Relaxed structures: Zn2SnGeO6

One point defect at a time was put into Zn2SnGeO6: Zn vacancy (site 2 of 2); Ge vacancy; Zn-on-Ge antisite. The perfect cell has 40 atoms. Its lattice was held, and the atoms relaxed.

A neutral Zn vacancy (site 2 of 2) in Zn2SnGeO6 (R3), 40-atom cell, spin-polarized, relaxed in PBEsol (VASP):
{"group": "R3", "cell": {"a": 10.321, "c": 13.583}, "sites": [["Ge", "3a", 0, 0, 0.4996], ["Ge", "9b", 0.1645, 0.828, 0.8334], ["O", "9b", 0.0002, 0.3138, 0.7663], ["O", "9b", 0.0199, 0.8511, 0.431], ["O", "9b", 0.0201, 0.681, 0.9231], ["O", "9b", 0.0268, 0.1798, 0.9268], ["O", "9b", 0.148, 0.0057, 0.5915], ["O", "9b", 0.1504, 0.6696, 0.4309], ["O", "9b", 0.1561, 0.461, 0.9306], ["O", "9b", 0.1731, 0.1594, 0.095], ["Sn", "3a", 0, 0, 0.0115], ["Sn", "9b", 0.0016, 0.5003, 0.9952], ["Zn", "3a", 0, 0, 0.7214], ["Zn", "9b", 0.1645, 0.3369, 0.548], ["Zn", "9b", 0.1672, 0.3374, 0.0488]]}
